LiHBrI (Pm)

LiHBrI was modelled from KHBrI (Pm) by replacing K by Cs, then replacing Cs by Li.

Structure relaxed by r2SCAN in our DFT code. Relaxed separately: PBEsol (VASP) and the machine-learned potential PET-MAD-S 1.6.

Computing times, on virtual CPUs of a shared AMD EPYC server
Method | k-points | One run
r2SCAN (our DFT code) | 7×8×7 | 56 s on 1 CPU
PBEsol (VASP) | 7×8×7 | not given
SCAN (GPAW) | 7×8×7 | not given
HSE06 (Quantum ESPRESSO) | 4×5×4 | not given
DD-RSH-CAM (VASP) | 4×5×4 | not given
HSE06+BSE (VASP) | 7×9×8 | not given
PET-MAD-S 1.6 | n/a | under 1 s on 1 CPU
One run is the wall time to compute the 4-atom cell from scratch, at fixed geometry with those k-points, plus any analysis of its bands, orbitals and charges, which differs between methods. One run of DD-RSH-CAM (VASP) leaves out the run for its permittivity. The time of a method with +BSE in its name includes its semilocal bands and screening, but not the run whose gap it borrows.

An atom moved by 0.8 Å as the cell relaxed, so its bonds may not be those that it was built with. The cell's proportions changed by 71% as it relaxed. A machine-learned potential finds that this structure, once disturbed, distorts and gains at least 59 meV per atom. Spin-orbit coupling is left out of the properties listed below, though the crystal holds I. The formation energy's elemental references include the Br2 molecule and the I2 molecule.

Band gap (eV): r2SCAN gives 4.03, PBEsol gives 3.13
Formation energy (eV/atom): r2SCAN gives −0.858, PBEsol gives −0.822, PET-MAD-S 1.6 gives −0.859
Volume per atom (Å³): r2SCAN gives 28.45, PBEsol gives 25.76, PET-MAD-S 1.6 gives 28.92
Harmonic-mean electron mass (m_e): r2SCAN gives 0.371, PBEsol gives 0.344
Mean electronic permittivity: r2SCAN gives 3.03, PBEsol gives 3.81
Highest TO phonon at Γ (cm⁻¹): r2SCAN gives 2190, PBEsol gives 1566, PET-MAD-S 1.6 gives 2360

In r2SCAN the valence edge is mainly I p. The hybrid DD-RSH-CAM in the program VASP disagrees on the band gap, giving 5.88 eV. MS0 in the program VASP has no result, as its relaxation didn't settle in 14 steps. Excitons were added by the Bethe-Salpeter equation (HSE06+BSE, in VASP), on PBEsol bands moved rigidly to the gap of HSE06. In tests, such excitons' binding energies lay up to 35% above those of published calculations. The ions are held still. In a polar crystal their screening weakens the real binding, at times severalfold if it is well under 1 eV. The equation's k-mesh and limited bands can put its refractive index 5% off, or 10% near the absorption edge. HSE06's gap is often 1 to 3 eV too narrow in a wide-gap crystal, and about 1 eV in a thin film, which puts the excitons too low by as much, and an index up to 15% too high. In HSE06+BSE, the lowest direct exciton's binding energy is 0.62 eV, the lowest bright exciton's energy is 4.05 eV and the mean refractive index at 589 nm is 2.07. The binding energy counts from the smallest direct gap, and that exciton is bright.

At 0 K, r2SCAN finds a vibration that is very soft or unstable.

Monoclinic, Pm (No. 6), with a = 4.101 Å, b = 4.031 Å, c = 6.932 Å, β = 96.8°
H 1b (0.814, 1/2, 0.465)
Li 1a (0.008, 0, 0.014)
Br 1b (0.053, 1/2, 0.638)
I 1b (0.538, 1/2, 0.118)

Li has 4 I at 2.94 to 2.99 Å.